Relaxed structures: HfZr3O8

A uniaxial stress strained HfZr3O8 along [010]. Positive strain is tensile. Indices refer to the conventional cell of the ordered crystal (Amm2). On the tetragonal axes of the simpler crystal in which Zr and Hf aren't told apart, [010] is of the type <100>. The atoms and the rest of the lattice relaxed, so that the only stress is the imposed one.

HfZr3O8 (Amm2), +0.75% uniaxial strain along [010], relaxed in PBE (Quantum ESPRESSO):
{"group": "Amm2", "cell": {"a": 3.6, "b": 7.286, "c": 10.538}, "sites": [["Hf", "2a", 0, 0, 0.4999], ["O", "2b", 0.5, 0, 0.0971], ["O", "2b", 0.5, 0, 0.3471], ["O", "2b", 0.5, 0, 0.5962], ["O", "2b", 0.5, 0, 0.8466], ["O", "4d", 0, 0.2481, 0.6528], ["O", "4d", 0, 0.2493, 0.4037], ["Zr", "2a", 0, 0, 0.999], ["Zr", "4e", 0.5, 0.2499, 0.7505]]}

HfZr3O8 (Amm2), +1.5% uniaxial strain along [010], relaxed in PBE (Quantum ESPRESSO):
{"group": "Amm2", "cell": {"a": 3.584, "b": 7.34, "c": 10.534}, "sites": [["Hf", "2a", 0, 0, 0.4992], ["O", "2b", 0.5, 0, 0.0971], ["O", "2b", 0.5, 0, 0.3468], ["O", "2b", 0.5, 0, 0.5963], ["O", "2b", 0.5, 0, 0.8463], ["O", "4d", 0, 0.2483, 0.6528], ["O", "4d", 0, 0.2493, 0.4041], ["Zr", "2a", 0, 0, 0.9985], ["Zr", "4e", 0.5, 0.2499, 0.751]]}

HfZr3O8 (Amm2), +2.25% uniaxial strain along [010], relaxed in PBE (Quantum ESPRESSO):
{"group": "Amm2", "cell": {"a": 3.569, "b": 7.394, "c": 10.533}, "sites": [["Hf", "2a", 0, 0, 0.4985], ["O", "2b", 0.5, 0, 0.0971], ["O", "2b", 0.5, 0, 0.3465], ["O", "2b", 0.5, 0, 0.5962], ["O", "2b", 0.5, 0, 0.846], ["O", "4d", 0, 0.2485, 0.6529], ["O", "4d", 0, 0.2493, 0.4045], ["Zr", "2a", 0, 0, 0.998], ["Zr", "4e", 0.5, 0.2498, 0.7515]]}

HfZr3O8 (Amm2), +2.25% uniaxial strain along [010], other dimensions held, relaxed in PBE (Quantum ESPRESSO):
{"group": "Amm2", "cell": {"a": 3.617, "b": 7.394, "c": 10.542}, "sites": [["Hf", "2a", 0, 0, 0.4993], ["O", "2b", 0.5, 0, 0.0957], ["O", "2b", 0.5, 0, 0.3456], ["O", "2b", 0.5, 0, 0.5949], ["O", "2b", 0.5, 0, 0.8452], ["O", "4d", 0, 0.2481, 0.6542], ["O", "4d", 0, 0.2493, 0.4053], ["Zr", "2a", 0, 0, 0.9985], ["Zr", "4e", 0.5, 0.2498, 0.751]]}
